Relaxed structures: BiTaO4

Films of BiTaO4 with (010) faces were cut to different thicknesses. Each has the bulk's composition, and bare surfaces. Indices refer to the conventional cell of the ordered crystal (Cm). The in-plane lattice was held at the bulk's, and all atoms relaxed.

The (010) surface of BiTaO4 (Cm), 3.9 Å film, relaxed in HSE06:
12
Lattice="3.9768 0.0377 0 -1.0956 11.7691 0 0 0 14.9698" pbc="T T F"
O 0.402 7.346 6.094
O 0.942 1.249 6.179
O 1.049 4.569 7.236
Bi 3.379 5.85 7.321
Ta 1.192 2.606 7.425
O 3.059 2.825 7.435
Ta 0.644 8.49 7.544
O 2.511 8.71 7.535
Bi 2.832 11.735 7.649
O 0.501 10.454 7.734
O 0.394 7.133 8.791
O 0.949 1.461 8.876

The (010) surface of BiTaO4 (Cm), 3.9 Å film, relaxed in PBEsol:
12
Lattice="3.9613 0.0006 0 -1.1998 11.6291 0 0 0 14.9698" pbc="T T F"
O 0.297 7.32 6.065
O 0.925 1.153 6.193
O 1.055 4.505 6.938
Bi 3.298 5.661 7.196
Ta 1.149 2.553 7.378
O 3.035 2.849 7.435
O 2.435 8.663 7.534
Ta 0.549 8.368 7.592
Bi 2.698 11.475 7.773
O 0.455 10.319 8.032
O 0.325 6.968 8.776
O 0.897 1.506 8.905

The (010) surface of BiTaO4 (Cm), 3.9 Å film, relaxed in r2SCAN:
12
Lattice="3.974 0.0416 0 -1.0833 11.7547 0 0 0 14.9698" pbc="T T F"
O 0.409 7.335 6.082
O 0.954 1.246 6.176
O 1.057 4.568 7.199
Bi 3.362 5.837 7.311
Ta 1.192 2.6 7.428
O 3.064 2.84 7.451
Ta 0.65 8.477 7.542
O 2.523 8.717 7.519
Bi 2.821 11.715 7.659
O 0.515 10.446 7.771
O 0.412 7.123 8.794
O 0.951 1.458 8.888

The (010) surface of BiTaO4 (Cm), 5.9 Å film, relaxed in HSE06:
18
Lattice="3.9768 0.0377 0 -1.0956 11.7691 0 0 0 16.9396" pbc="T T F"
O 0.913 4.629 6.015
O 3.006 2.824 6.266
Bi 3.244 5.957 6.493
Ta 1.195 2.822 6.656
O 0.964 0.952 6.881
O 0.773 7.43 6.899
O 1.185 3.214 8.47
O 3.135 5.451 8.47
Ta 0.876 8.439 8.47
O 2.759 8.59 8.47
O 0.702 10.351 8.47
Bi -0.972 11.599 8.47
O 0.773 7.43 10.04
O 0.964 0.952 10.058
Ta 1.195 2.822 10.284
Bi 3.244 5.957 10.446
O 3.006 2.824 10.673
O 0.913 4.629 10.925

The (010) surface of BiTaO4 (Cm), 5.9 Å film, relaxed in PBEsol:
18
Lattice="3.9613 0.0006 0 -1.1998 11.6291 0 0 0 16.9396" pbc="T T F"
O 0.888 4.588 5.947
O 2.955 2.815 6.301
Bi 3.118 5.82 6.48
Ta 1.114 2.784 6.653
O 0.896 0.908 6.797
O 0.765 7.308 6.895
O 1.071 3.169 8.47
O 3.026 5.307 8.47
Ta 0.857 8.308 8.47
O 2.757 8.506 8.47
O 0.736 10.244 8.47
Bi -1.04 11.397 8.47
O 0.765 7.308 10.044
O 0.896 0.908 10.143
Ta 1.114 2.784 10.286
Bi 3.118 5.82 10.46
O 2.955 2.815 10.639
O 0.888 4.588 10.993

The (010) surface of BiTaO4 (Cm), 5.9 Å film, relaxed in r2SCAN:
18
Lattice="3.974 0.0416 0 -1.0833 11.7547 0 0 0 16.9396" pbc="T T F"
O 0.925 4.634 6.009
O 3.023 2.832 6.269
Bi 3.216 5.953 6.488
Ta 1.203 2.824 6.656
O 0.983 0.947 6.879
O 0.786 7.412 6.897
O 1.184 3.224 8.47
O 3.117 5.426 8.47
Ta 0.879 8.424 8.47
O 2.768 8.576 8.47
O 0.708 10.342 8.47
Bi -0.978 11.593 8.47
O 0.786 7.412 10.043
O 0.983 0.947 10.06
Ta 1.203 2.824 10.284
Bi 3.216 5.953 10.451
O 3.023 2.832 10.67
O 0.925 4.634 10.931

The (010) surface of BiTaO4 (Cm), 7.9 Å film, relaxed in HSE06:
24
Lattice="3.9768 0.0377 0 -1.0956 11.7691 0 0 0 18.9093" pbc="T T F"
O 0.946 4.624 6.218
O 0.51 7.475 6.476
O 0.998 0.971 6.758
O 3.022 2.947 6.799
Bi 3.331 5.824 6.901
Ta 1.153 2.846 7.006
O 0.469 10.178 7.691
Bi 2.902 11.539 8.11
Ta 0.661 8.344 8.159
O 2.51 8.331 8.244
O 1.032 3.019 8.799
O 0.318 6.328 8.892
O 0.866 0.443 10.017
O 0.484 8.904 10.11
O 3.058 2.446 10.666
Ta 1.209 2.46 10.75
Bi 3.45 5.654 10.799
O 1.017 4.294 11.218
Ta 0.605 8.731 11.904
Bi 2.783 11.709 12.008
O 2.475 8.831 12.111
O 0.45 6.856 12.151
O 1.058 1.59 12.434
O 0.398 10.509 12.692

The (010) surface of BiTaO4 (Cm), 7.9 Å film, relaxed in PBEsol:
24
Lattice="3.9613 0.0006 0 -1.1998 11.6291 0 0 0 18.9093" pbc="T T F"
O 0.916 4.534 6.153
O 0.469 7.373 6.353
O 0.882 0.969 6.805
Bi 3.21 5.666 6.794
O 2.954 2.985 6.948
Ta 1.054 2.817 7.113
O 0.482 10.074 7.6
Ta 0.616 8.2 8.047
O 2.477 8.239 8.141
Bi -1.157 11.242 8.191
O 0.268 6.231 8.794
O 0.985 3.008 8.914
O 0.385 8.822 9.995
O 0.868 0.417 10.116
Bi -0.557 5.427 10.718
O 3.077 2.425 10.768
Ta 1.216 2.385 10.863
O 1.082 4.26 11.309
Ta 0.454 8.632 11.796
O 2.354 8.8 11.962
O 0.282 6.783 12.104
Bi 2.61 11.48 12.116
O 1.069 1.559 12.556
O 0.316 10.348 12.756

The (010) surface of BiTaO4 (Cm), 7.9 Å film, relaxed in r2SCAN:
24
Lattice="3.974 0.0416 0 -1.0833 11.7547 0 0 0 18.9093" pbc="T T F"
O 0.953 4.62 6.199
O 0.521 7.456 6.468
O 1.01 0.97 6.768
O 3.031 2.951 6.812
Bi 3.315 5.808 6.908
Ta 1.153 2.849 7.017
O 0.47 10.164 7.664
Bi 2.89 11.53 8.115
Ta 0.667 8.334 8.15
O 2.523 8.316 8.248
O 1.033 3.049 8.812
O 0.346 6.314 8.899
O 0.888 0.437 10.01
O 0.491 8.927 10.098
O 3.064 2.439 10.662
Ta 1.209 2.457 10.759
Bi 3.432 5.653 10.794
O 1.012 4.287 11.246
Ta 0.611 8.726 11.893
Bi 2.773 11.685 12.002
O 0.468 6.848 12.141
O 2.489 8.829 12.097
O 1.063 1.578 12.441
O 0.411 10.498 12.711
